Relaxed structures: CrZrO3

In CrZrO3, every Cr atom was replaced by Ca or Sr. Each began in the structure of CrZrO3, and the atoms and the lattice relaxed within its symmetry.

CaZrO3 (Pnma), unstable to distortion according to a learned potential, relaxed in r2SCAN (VASP):
{"group": "Pnma", "cell": {"a": 5.479, "b": 9.804, "c": 5.17}, "sites": [["Ca", "4b", 0, 0, 0.5], ["O", "4c", 0.1596, 0.25, 0.7103], ["O", "8d", 0.2235, 0.1177, 0.2211], ["Zr", "4c", 0.0334, 0.75, 0.9451]]}

CaZrO3 (Pnma), unstable to distortion according to a learned potential, relaxed in PBEsol (VASP):
{"group": "Pnma", "cell": {"a": 5.45, "b": 9.751, "c": 5.143}, "sites": [["Ca", "4b", 0, 0, 0.5], ["O", "4c", 0.161, 0.25, 0.7108], ["O", "8d", 0.2245, 0.1174, 0.2222], ["Zr", "4c", 0.0341, 0.75, 0.9445]]}

SrZrO3 (Imma), unstable to distortion according to a learned potential, relaxed in r2SCAN (VASP):
{"group": "Imma", "cell": {"a": 5.545, "b": 10.665, "c": 5.25}, "sites": [["O", "4d", 0.25, 0.25, 0.75], ["O", "8g", 0.25, 0.1291, 0.25], ["Sr", "4b", 0, 0, 0.5], ["Zr", "4e", 0, 0.25, 0.0584]]}

SrZrO3 (Imma), unstable to distortion according to a learned potential, relaxed in PBEsol (VASP):
{"group": "Imma", "cell": {"a": 5.518, "b": 10.597, "c": 5.226}, "sites": [["O", "4d", 0.25, 0.25, 0.75], ["O", "8g", 0.25, 0.1288, 0.25], ["Sr", "4b", 0, 0, 0.5], ["Zr", "4e", 0, 0.25, 0.0586]]}

CaZrO3 (Pnma), held on the lattice of CrZrO3, relaxed in r2SCAN (VASP):
{"group": "Pnma", "cell": {"a": 5.331, "b": 9.178, "c": 4.879}, "sites": [["Ca", "4b", 0, 0, 0.5], ["O", "4c", 0.0944, 0.25, 0.6749], ["O", "8d", 0.1961, 0.1114, 0.1866], ["Zr", "4c", 0.0707, 0.75, 0.9477]]}

CaZrO3 (Pnma), held on the lattice of CrZrO3, relaxed in PBEsol (VASP):
{"group": "Pnma", "cell": {"a": 5.295, "b": 9.072, "c": 4.818}, "sites": [["Ca", "4b", 0, 0, 0.5], ["O", "4c", 0.0865, 0.25, 0.6709], ["O", "8d", 0.1933, 0.1104, 0.1822], ["Zr", "4c", 0.0767, 0.75, 0.9466]]}
